VRuTe3 (R-3)

VRuTe3 was derived from Ti2Te3 (R-3) by replacing Ti by Ru, then replacing 50% of the Ru by V in an ordered pattern.

The geometry is from PBEsol (our DFT code, 420 eV cutoff) under symmetry constraints. Values from the hybrid HSE06 (our DFT code) and the machine-learned potential PET-OMat-S follow a separate relaxation.

Computing times, on virtual CPUs of a shared AMD EPYC server
Method | k-points | One run
PBEsol (our DFT code) | 6×6×6 | 1.8 min on 1 CPU
r2SCAN (our DFT code) | 6×6×6 | 72 s on 2 CPUs
HISS (our DFT code) | 6×6×6 | 1.8 min on 16 CPUs
HSE06 (our DFT code) | 6×6×6 | 78 s on 16 CPUs
PET-OMat-S | n/a | under 1 s on 1 CPU
PBEsol+DMFT (w2dynamics) | 6×6×6 | not given
One run is the wall time to compute the 10-atom cell from scratch, at fixed geometry with those k-points, plus any analysis of its bands, orbitals and charges, which differs between methods. DMFT's k-points and times are for primitive cells, which can have fewer atoms, and one run covers its bands and all the iterations of its loop.

HSE06 tends to make a metal's bands too wide and its moments too large, so a GGA is often nearer to measurement. The density of states is a broadened average over interpolated bands, and can be 20% or more from the value at the Fermi level itself. Bulk VRuTe3 was computed with parallel spins. At its relaxed geometry under PBEsol, one antiparallel start ends about 20 meV per magnetic atom higher, and no other order was tried.

data_VRuTe3
_symmetry_space_group_name_H-M 'R-3'
_symmetry_Int_Tables_number 148
_cell_length_a 6.937
_cell_length_b 6.937
_cell_length_c 16.107
_cell_angle_alpha 90
_cell_angle_beta 90
_cell_angle_gamma 120
loop_
_atom_site_label
_atom_site_fract_x
_atom_site_fract_y
_atom_site_fract_z
V1 0 0 0
V2 0 0 0.5
Ru1 0 0 0.1613
Te1 0.3479 0.0081 0.0824

At 0 K, PBEsol finds no imaginary vibration at the zone centre.

Property | PBEsol | HSE06 | PET-OMat-S
Formation energy (eV/atom) | −0.222 | n/a | −0.217
Spin moment per atom (μB) | 0.30 | 0.42 | n/a
Volume per atom (Å³) | 22.37 | n/a | 23.45
Bulk modulus (GPa) | 77 | n/a | 62
Density of states within 0.4 eV of E_F (states/eV per atom) | 0.67 | 0.50 | n/a

It has no band gap in PBEsol, and the states at the Fermi level are mainly V d and Ru d. It has none in HISS or HSE06 either. r2SCAN in our DFT code disagrees on the formation energy, giving −0.355 eV/atom. Local-orbital PBEsol in the program CP2K has no result, as it didn't converge within the allowed steps. Dynamical mean-field theory (PBEsol+DMFT in w2dynamics; U = 4.7 eV and J = 0.62 eV on Ru d; U = 4.9 eV and J = 0.64 eV on V d; a static U of 2 eV on Te p) describes the paramagnet at 600 K. Such results depend on U and J, and some true Mott insulators stay metals. The paramagnet is a bad metal, in which d electrons of V scatter too strongly to form quasiparticles, so it has no mass enhancement. It has unscreened d moments of up to 2.6 μB.